Relaxed structures: CdH2O2

In a sheet of CdH2O2, one O atom in 14 was replaced by N or F. All runs used one cell of 35 atoms, in which the atoms and the in-plane lattice relaxed.

A sheet of CdH2O2, relaxed in r2SCAN (VASP):
35
Lattice="7.0408 6.0975 0 -8.801 3.0488 0 0 0 17.3448" pbc="T T F"
H -1.76 1.016 6.604
H -7.041 4.065 6.604
H -3.52 4.065 6.604
H 0 4.065 6.604
H 3.52 4.065 6.604
H -1.76 7.114 6.604
H 1.76 7.114 6.604
O -1.76 1.016 7.566
O -7.041 4.065 7.566
O -3.52 4.065 7.566
O 0 4.065 7.566
O 3.52 4.065 7.566
O -1.76 7.114 7.566
O 1.76 7.114 7.566
Cd 0 0 8.672
Cd -5.281 3.049 8.672
Cd -1.76 3.049 8.672
Cd 1.76 3.049 8.672
Cd -3.52 6.098 8.672
Cd 0 6.098 8.672
Cd 3.52 6.098 8.672
O -3.52 2.033 9.778
O 0 2.033 9.778
O -5.281 5.081 9.778
O -1.76 5.081 9.778
O 1.76 5.081 9.778
O 5.281 5.081 9.778
O 0 8.13 9.778
H -3.52 2.033 10.741
H 0 2.033 10.741
H -5.281 5.081 10.741
H -1.76 5.081 10.741
H 1.76 5.081 10.741
H 5.281 5.081 10.741
H 0 8.13 10.741

N substituting for O in a sheet of CdH2O2, 1 in 14, spin-polarized, relaxed in r2SCAN (VASP):
35
Lattice="7.028 6.0864 0 -8.785 3.0432 0 0 0 17.3448" pbc="T T F"
H -7.028 4.058 6.532
H -1.74 1.053 6.597
H -0.015 4.047 6.613
H 3.539 4.024 6.597
H -3.516 4.076 6.613
H -1.74 7.093 6.613
H 1.715 7.096 6.597
O -1.759 1.025 7.559
N -7.028 4.058 7.556
O -3.509 4.068 7.576
O -0.011 4.056 7.576
O 3.524 4.054 7.559
O -1.75 7.092 7.576
O 1.748 7.094 7.559
Cd 1.757 3.013 8.648
Cd -8.759 3.058 8.648
Cd -5.297 3.059 8.648
Cd 3.514 6.086 8.643
Cd -1.765 3.043 8.694
Cd -3.51 6.094 8.694
Cd 0.004 6.08 8.694
O -3.567 2.034 9.752
O -0.023 2.039 9.813
O 1.779 5.023 9.752
O -5.251 5.087 9.813
O -1.757 5.072 9.802
O 5.302 5.116 9.752
O 0.003 8.09 9.813
H -3.598 2.037 10.715
H 1.792 4.995 10.715
H 5.32 5.141 10.715
H -0.029 2.041 10.777
H -5.246 5.091 10.777
H -1.757 5.072 10.765
H 0.004 8.084 10.777

N substituting for O in a sheet of CdH2O2, 1 in 14, spin-polarized, relaxed in PBEsol (GPAW):
35
Lattice="7.0003 6.0625 0 -8.7504 3.0312 0 0 0 17.3448" pbc="T T F"
H -1.738 1.062 6.601
H -7 4.042 6.607
H -0.017 4.034 6.624
H 3.539 4.005 6.601
H -3.498 4.061 6.624
H -1.735 7.062 6.624
H 1.699 7.057 6.601
O -1.754 1.025 7.573
N -7 4.042 7.638
O -0.013 4.039 7.596
O 3.515 4.038 7.573
O -3.496 4.054 7.596
O -1.742 7.063 7.596
O 1.74 7.062 7.573
Cd 1.751 2.988 8.643
Cd -8.713 3.053 8.643
Cd -5.288 3.052 8.643
Cd 3.5 6.062 8.622
Cd -1.762 3.032 8.692
Cd -3.494 6.072 8.692
Cd 0.005 6.052 8.692
O -3.579 2.028 9.712
O 1.784 4.98 9.712
O 5.296 5.117 9.712
O -0.044 2.04 9.808
O -5.212 5.081 9.808
O -1.75 5.052 9.78
O 0.006 8.036 9.808
H -3.623 2.033 10.683
H 1.801 4.94 10.683
H 5.322 5.152 10.683
H -0.067 2.049 10.779
H -5.192 5.096 10.779
H -1.75 5.052 10.752
H 0.009 8.011 10.779

F substituting for O in a sheet of CdH2O2, 1 in 14, spin-polarized, relaxed in r2SCAN (VASP):
35
Lattice="7.0831 6.1341 0 -8.8539 3.0671 0 0 0 17.3448" pbc="T T F"
H -7.083 4.089 6.247
H -1.68 0.889 6.644
H -3.653 3.973 6.618
H 0.156 4.051 6.618
H 3.381 4.078 6.644
H -1.816 7.311 6.618
H 1.841 7.302 6.644
F -7.083 4.089 7.196
O -1.731 0.982 7.605
O -3.58 4.028 7.58
O 0.072 4.087 7.58
O 3.487 4.075 7.605
O -1.804 7.22 7.58
O 1.785 7.211 7.605
Cd -1.724 3.067 8.607
Cd -3.565 6.094 8.607
Cd -0.023 6.175 8.607
Cd 3.542 6.134 8.682
Cd -5.177 2.988 8.858
Cd 1.772 3.224 8.858
Cd 6.946 6.056 8.858
O 0.065 2.013 9.739
O -5.372 5.072 9.739
O -1.771 5.112 9.694
O -0.005 8.251 9.739
O -3.39 2.008 9.85
O 5.205 4.999 9.85
O 1.727 5.261 9.85
H 0.061 2.018 10.706
H -5.366 5.072 10.706
H -1.771 5.112 10.659
H -0.007 8.245 10.706
H -3.309 1.981 10.811
H 5.141 4.942 10.811
H 1.71 5.345 10.811

F substituting for O in a sheet of CdH2O2, 1 in 14, spin-polarized, relaxed in PBEsol (GPAW):
35
Lattice="7.0645 6.1181 0 -8.8307 3.059 0 0 0 17.3448" pbc="T T F"
H -7.065 4.079 6.095
H -3.634 3.957 6.643
H 0.156 4.051 6.643
H -1.82 7.286 6.643
H -1.686 0.884 6.672
H 3.375 4.077 6.672
H 1.844 7.275 6.672
F -7.065 4.079 7.045
O -1.734 0.981 7.641
O -3.562 4.015 7.614
O 0.07 4.084 7.614
O 3.483 4.07 7.641
O -1.806 7.196 7.614
O 1.783 7.185 7.641
Cd -1.713 3.059 8.625
Cd -3.558 6.072 8.625
Cd -0.027 6.164 8.625
Cd 3.532 6.118 8.707
Cd -5.151 2.973 8.865
Cd 1.767 3.229 8.865
Cd 6.917 6.034 8.865
O 0.079 2 9.708
O -5.372 5.05 9.708
O -1.766 5.098 9.684
O -0.005 8.246 9.708
O -3.378 2.005 9.845
O 5.192 4.982 9.845
O 1.719 5.249 9.845
H 0.09 1.997 10.684
H -5.38 5.041 10.684
H -1.766 5.098 10.659
H -0.008 8.257 10.684
H -3.306 1.98 10.816
H 5.134 4.932 10.816
H 1.704 5.324 10.816
